Relaxed structures: CdTe

In CdTe, one Cd atom in 12 was replaced by P, Ca or Sc. All runs used one cell of 24 atoms, in which the atoms and the lattice relaxed.

CdTe (P3121), relaxed in r2SCAN0 (our DFT code):
{"group": "P3_121", "cell": {"a": 4.534, "c": 10.435}, "sites": [["Cd", "3a", 0, 0.4997, "2/3"], ["Te", "3b", 0, 0.4999, "1/6"]]}

P substituting for Cd in CdTe (P3121), 1 in 12, spin-polarized, relaxed in PBEsol (our DFT code):
24
Lattice="8.889 -0.0645 0.0431 -4.5 7.712 0.0762 0.0489 0.1288 10.325" pbc="T T T"
Cd 6.31 3.129 0.111
Te 5.631 5.505 1.692
Te -0.949 1.685 1.766
Te 1.193 5.454 1.805
Te 3.225 1.506 2.078
Cd -0.482 3.821 3.546
Cd 4.115 3.849 3.472
Cd 1.72 7.635 3.45
P 1.532 0.369 3.59
Te 5.709 2.043 5.132
Te -1.176 6.037 5.137
Te 3.396 5.959 5.187
Te 1.286 2.239 5.28
Cd 3.672 1.491 6.925
Cd 7.954 1.557 6.935
Cd 1.128 5.777 6.865
Cd 5.594 5.463 6.971
Te -0.119 3.856 8.621
Te 4.224 3.707 8.701
Te -2.44 7.698 8.68
Te 1.933 7.749 8.773
Cd 1.411 2.229 10.346
Cd 3.496 6.022 10.303
Cd -0.735 6.276 10.336

P substituting for Cd in CdTe (P3121), 1 in 12, spin-polarized, relaxed in r2SCAN (VASP) (doubtful):
24
Lattice="9.0598 -0.1039 0.073 -4.6183 7.9673 0.0295 0.0827 0.0877 10.5089" pbc="T T T"
Cd 1.201 1.985 0.053
Te 5.696 5.612 1.661
Te 7.922 1.733 1.845
Te 1.161 5.688 1.817
Te 3.226 1.658 2.066
Cd 4.349 3.919 3.548
P 1.643 0.486 3.617
Cd -0.428 3.94 3.561
Cd 1.923 7.781 3.555
Te 5.758 1.944 5.247
Te 3.434 5.975 5.284
Te -1.137 6.069 5.287
Te 1.258 2.242 5.369
Cd 3.646 1.575 7.045
Cd 1.141 5.888 7.002
Cd 8.004 1.654 7.114
Cd 5.704 5.603 7.057
Te 4.381 3.777 8.787
Te -0.051 3.885 8.803
Te -2.453 7.897 8.795
Te 2.039 7.845 8.891
Cd 3.528 6.026 10.467
Cd -0.678 6.614 10.518
Cd 6.541 3.426 10.555

Ca substituting for Cd in CdTe (P3121), 1 in 12, relaxed in PBEsol (our DFT code):
24
Lattice="8.9252 0 0 -4.4626 7.8213 0.1239 0 0.1607 10.3774" pbc="T T T"
Cd 5.669 2.041 0.093
Cd -0.928 6.09 0.098
Te 5.685 5.528 1.675
Te 3.406 1.766 1.839
Te -0.971 1.876 1.811
Te 1.238 5.793 1.836
Ca 1.257 0.054 3.459
Cd 6.318 0.054 3.459
Cd 4.185 3.908 3.502
Cd -0.278 4.021 3.54
Te 5.701 2.136 5.206
Te 3.491 6.053 5.231
Te -1.056 6.163 5.203
Te 1.222 2.4 5.367
Cd 3.535 1.839 6.944
Cd 1.207 5.888 6.949
Cd -0.96 1.995 7.03
Cd -3.122 5.754 7.041
Te 2.123 0.134 8.648
Te 6.63 0.134 8.648
Te 4.409 3.959 8.661
Te -0.053 4.13 8.759
Cd 1.341 2.335 10.378
Cd 3.502 6.094 10.39

Ca substituting for Cd in CdTe (P3121), 1 in 12, relaxed in r2SCAN (VASP):
24
Lattice="9.0294 0 0 -4.5147 7.9287 0.1264 0 0.163 10.5844" pbc="T T T"
Cd 5.726 2.014 0.092
Te 5.715 5.65 1.7
Te 3.434 1.846 1.854
Te -0.984 1.902 1.861
Te 1.216 5.907 1.866
Ca 1.349 0.054 3.528
Cd 6.423 0.054 3.528
Cd 4.306 3.966 3.572
Cd -0.209 4.071 3.61
Te 5.731 2.131 5.316
Te 3.531 6.135 5.321
Te -1.08 6.192 5.329
Te 1.2 2.387 5.482
Cd 3.534 1.949 7.098
Cd 1.211 6.024 7.09
Cd -1.022 2.085 7.168
Cd -3.196 5.899 7.186
Te 2.201 0.136 8.82
Te 6.749 0.136 8.82
Te 4.512 4.023 8.839
Te -0.002 4.177 8.928
Cd 1.319 2.301 10.581
Cd 3.492 6.116 10.599
Cd -0.981 6.251 10.669

Ca substituting for Cd in CdTe (P3121), 1 in 12, relaxed in HSE06 (our DFT code):
24
Lattice="9.0467 0 0 -4.5234 7.9549 0.1175 0 0.1524 10.5459" pbc="T T T"
Cd 5.718 1.969 0.085
Te 5.698 5.699 1.68
Te 3.433 1.888 1.834
Te 1.193 5.96 1.848
Te -0.993 1.932 1.856
Ca 1.412 0.051 3.515
Cd 6.512 0.051 3.515
Cd 4.383 3.971 3.555
Cd -0.14 4.085 3.593
Te 5.717 2.096 5.3
Te 3.53 6.124 5.292
Te -1.09 6.169 5.314
Te 1.174 2.358 5.468
Cd 3.508 1.997 7.079
Cd -1.072 2.139 7.139
Cd 1.195 6.087 7.063
Cd -3.232 5.953 7.155
Te 2.23 0.127 8.788
Te 6.793 0.127 8.788
Te 4.553 4.029 8.806
Te 0.03 4.18 8.888
Cd 1.291 2.256 10.539
Cd 3.452 6.07 10.555
Cd -1.016 6.212 10.615

Ca substituting for Cd in CdTe (P3121), 1 in 12, relaxed in r2SCAN0 (our DFT code):
24
Lattice="8.9884 0 0 -4.4942 7.899 0.1204 0 0.155 10.5523" pbc="T T T"
Cd 5.683 1.963 0.081
Te 5.666 5.65 1.684
Te 3.414 1.875 1.833
Te -0.988 1.908 1.855
Te 1.191 5.91 1.852
Ca 1.393 0.052 3.517
Cd 6.443 0.052 3.517
Cd 4.342 3.948 3.564
Cd -0.152 4.054 3.591
Te 5.686 2.092 5.303
Te -1.08 6.128 5.322
Te 3.506 6.094 5.3
Te 1.172 2.352 5.471
Cd 3.489 1.988 7.078
Cd -1.059 2.127 7.145
Cd 1.189 6.04 7.074
Cd -3.211 5.924 7.16
Te 2.227 0.129 8.794
Te 6.751 0.129 8.794
Te 4.525 4.008 8.806
Te 0.03 4.15 8.901
Cd 1.283 2.234 10.547
Cd 3.435 6.03 10.563
Cd -1.005 6.169 10.629

Sc substituting for Cd in CdTe (P3121), 1 in 12, relaxed in PBEsol (our DFT code):
24
Lattice="8.9885 0 0 -4.4943 7.8289 0.0177 0 0.0234 10.3968" pbc="T T T"
Cd 1.113 1.918 0.01
Cd -1.084 5.93 0.026
Te 5.61 5.882 1.736
Te 3.378 1.913 1.756
Te -1.118 1.959 1.756
Te 1.146 5.865 1.759
Sc 2.171 0.008 3.466
Cd 6.721 0.008 3.466
Cd -0.015 3.929 3.483
Cd 4.479 3.916 3.466
Te 1.116 1.963 5.213
Te 5.64 1.979 5.19
Te -1.117 5.931 5.193
Te 3.376 5.886 5.193
Cd 3.41 1.914 6.923
Cd -3.381 5.927 6.939
Cd -1.137 2.014 6.981
Cd 1.149 5.855 6.969
Te 4.495 3.924 8.628
Te 2.244 0.02 8.664
Te 6.735 0.02 8.664
Te 0 3.944 8.718
Cd 5.643 2.013 10.377
Cd 3.357 5.853 10.365

Sc substituting for Cd in CdTe (P3121), 1 in 12, relaxed in r2SCAN (VASP):
24
Lattice="9.0814 0 0 -4.5407 7.9009 0.0271 0 0.0357 10.5883" pbc="T T T"
Cd -1.086 5.978 0.023
Te 3.4 1.921 1.801
Te -1.117 1.97 1.791
Te -3.403 5.927 1.773
Te 1.16 5.92 1.793
Sc 2.155 0.012 3.529
Cd 6.773 0.012 3.529
Cd -0.027 3.973 3.549
Cd 4.513 3.952 3.537
Te 1.138 1.998 5.313
Te 5.701 2.005 5.293
Te -1.14 6.003 5.285
Te 3.424 5.954 5.295
Cd 3.455 1.947 7.063
Cd -1.143 2.035 7.106
Cd 1.163 5.937 7.086
Cd -3.411 5.972 7.091
Te 2.268 0.03 8.824
Te 6.809 0.03 8.824
Te 4.543 3.962 8.816
Te 0.003 3.998 8.859
Cd 1.13 1.988 10.583
Cd 5.703 2.023 10.588
Cd 3.398 5.926 10.569
